Relaxed structures: Bi3AsSe2

Films of Bi3AsSe2 with (010) faces were cut to different thicknesses. Each has the bulk's composition, and bare surfaces. Indices refer to the conventional cell of the ordered crystal (C2/c). On the hexagonal axes of the simpler crystal in which As and Se aren't told apart, (010) is of the type {11-20}. The in-plane lattice was held at the bulk's, and all atoms relaxed.

Bi3AsSe2 (C2/c), relaxed in PBEsol:
{"group": "C2/c", "cell": {"a": 6.956, "b": 13.799, "c": 7.366, "beta": 113.93}, "sites": [["As", "4e", 0, 0.0827, 0.25], ["Bi", "4d", 0.25, 0.25, 0.5], ["Bi", "8f", 0.2397, 0.0787, 0.9992], ["Se", "4e", 0, 0.2473, 0.75], ["Se", "4e", 0, 0.4163, 0.25]]}

The (010) surface of Bi3AsSe2 (C2/c), 6.9 Å film, relaxed in r2SCAN:
12
Lattice="7.4287 -0.0067 0 -2.8331 6.449 0 0 0 17.7278" pbc="T T F"
Bi 6.611 1.208 6.463
Bi 1.699 5.231 6.463
As 1.857 -0.002 6.71
Se 4.155 3.219 6.702
Se 5.571 -0.005 8.747
Bi 3.006 1.609 8.864
Bi -2.125 4.837 8.864
Se 0.441 3.223 8.981
Se 1.857 -0.002 11.026
As 4.155 3.219 11.018
Bi -0.599 2.009 11.265
Bi 1.48 4.436 11.265

The (010) surface of Bi3AsSe2 (C2/c), 6.9 Å film, relaxed in PBEsol:
12
Lattice="7.3691 -0.0087 0 -2.8121 6.3554 0 0 0 17.7278" pbc="T T F"
Bi 6.579 1.244 6.587
Bi 1.663 5.098 6.587
As 1.842 -0.002 6.715
Se 4.121 3.171 6.709
Se 0.436 3.176 8.848
Se 5.527 -0.006 8.879
Bi 2.981 1.585 8.864
Bi -2.109 4.767 8.864
Se 1.842 -0.002 11.019
As 4.121 3.171 11.013
Bi -0.616 1.925 11.141
Bi 1.488 4.426 11.141

The (010) surface of Bi3AsSe2 (C2/c), 13.8 Å film, relaxed in r2SCAN:
24
Lattice="7.4287 -0.0067 0 -2.8331 6.449 0 0 0 24.6278" pbc="T T F"
Bi 6.518 1.187 6.189
Bi 1.792 5.252 6.189
Se 4.155 3.219 6.545
As 1.857 -0.002 6.594
Se 5.571 -0.005 8.457
Bi 2.883 1.672 8.52
Bi -2.002 4.774 8.52
Se 0.441 3.223 9.068
Se 1.857 -0.002 11.091
Bi 6.693 1.623 11.284
Bi 1.617 4.816 11.284
As 4.155 3.219 11.404
As 0.441 3.223 13.224
Bi 2.979 1.627 13.344
Bi -2.097 4.819 13.344
Se 5.571 -0.005 13.537
Se 4.155 3.219 15.559
Bi 6.597 1.669 16.108
Bi 1.713 4.77 16.108
Se 1.857 -0.002 16.17
As 5.571 -0.005 18.034
Se 0.441 3.223 18.083
Bi 2.804 1.19 18.439
Bi -1.923 5.256 18.439

The (010) surface of Bi3AsSe2 (C2/c), 13.8 Å film, relaxed in PBEsol:
24
Lattice="7.3691 -0.0087 0 -2.8121 6.3554 0 0 0 24.6278" pbc="T T F"
Bi 6.484 1.212 6.412
Bi 1.757 5.13 6.412
Se 4.121 3.171 6.628
As 1.842 -0.002 6.704
Se 5.527 -0.006 8.703
Bi 2.893 1.642 8.655
Bi -2.021 4.709 8.655
Se 0.436 3.176 9.059
Se 1.842 -0.002 11.09
Bi 6.633 1.599 11.274
As 4.121 3.171 11.348
Bi 1.608 4.743 11.274
As 0.436 3.176 13.28
Bi 2.949 1.603 13.353
Bi -2.077 4.748 13.353
Se 5.527 -0.006 13.538
Se 4.121 3.171 15.569
Se 1.842 -0.002 15.925
Bi 6.578 1.638 15.973
Bi 1.664 4.704 15.973
As 5.527 -0.006 17.923
Se 0.436 3.176 18
Bi 2.8 1.217 18.216
Bi -1.927 5.134 18.216

The (010) surface of Bi3AsSe2 (C2/c), 20.7 Å film, relaxed in r2SCAN:
36
Lattice="7.4287 -0.0067 0 -2.8331 6.449 0 0 0 31.5278" pbc="T T F"
Bi 6.507 1.193 6.201
Bi 1.802 5.246 6.201
Se 4.155 3.219 6.536
As 1.857 -0.002 6.555
Bi 2.883 1.653 8.496
Bi -2.002 4.792 8.496
Se 5.571 -0.005 8.589
Se 0.441 3.223 8.947
Se 1.857 -0.002 11.046
Bi 6.667 1.62 11.159
Bi 1.642 4.818 11.159
As 4.155 3.219 11.347
Bi 2.965 1.642 13.295
Bi -2.084 4.804 13.295
As 0.441 3.223 13.379
Se 5.571 -0.005 13.467
Se 4.155 3.219 15.466
Bi -0.708 1.612 15.764
Bi 1.589 4.833 15.764
Se 1.857 -0.002 16.061
As 5.571 -0.005 18.149
Se 0.441 3.223 18.061
Bi 3.047 1.576 18.233
Bi 5.263 4.863 18.233
As 1.857 -0.002 20.18
Bi -0.655 1.597 20.369
Bi 1.537 4.848 20.369
Se 4.155 3.219 20.481
Se 5.571 -0.005 22.581
Se 0.441 3.223 22.939
Bi 3.129 1.565 23.032
Bi 5.181 4.874 23.032
Se 1.857 -0.002 24.991
As 4.155 3.219 24.973
Bi -0.495 2.025 25.327
Bi 1.377 4.42 25.327

The (010) surface of Bi3AsSe2 (C2/c), 20.7 Å film, relaxed in PBEsol:
36
Lattice="7.3691 -0.0087 0 -2.8121 6.3554 0 0 0 31.5278" pbc="T T F"
Bi 6.483 1.211 6.44
Bi 1.759 5.131 6.44
As 1.842 -0.002 6.703
Se 4.121 3.171 6.671
Bi 2.895 1.62 8.671
Bi -2.023 4.731 8.671
Se 5.527 -0.006 8.814
Se 0.436 3.176 8.973
Se 1.842 -0.002 11.12
Bi 6.631 1.625 11.214
Bi 1.61 4.718 11.214
As 4.121 3.171 11.345
Bi 2.949 1.605 13.36
As 0.436 3.176 13.444
Bi -2.077 4.746 13.36
Se 5.527 -0.006 13.492
Se 4.121 3.171 15.567
Bi -0.703 1.589 15.764
Bi 1.575 4.762 15.764
Se 1.842 -0.002 15.961
Se 0.436 3.176 18.035
As 5.527 -0.006 18.084
Bi 3.014 1.564 18.168
Bi 5.228 4.778 18.168
As 1.842 -0.002 20.183
Bi -0.668 1.544 20.314
Bi 1.541 4.807 20.314
Se 4.121 3.171 20.407
Se 5.527 -0.006 22.555
Se 0.436 3.176 22.714
Bi 3.068 1.549 22.857
Bi 5.173 4.793 22.857
As 4.121 3.171 24.824
Se 1.842 -0.002 24.857
Bi -0.52 1.958 25.088
Bi 1.392 4.393 25.088
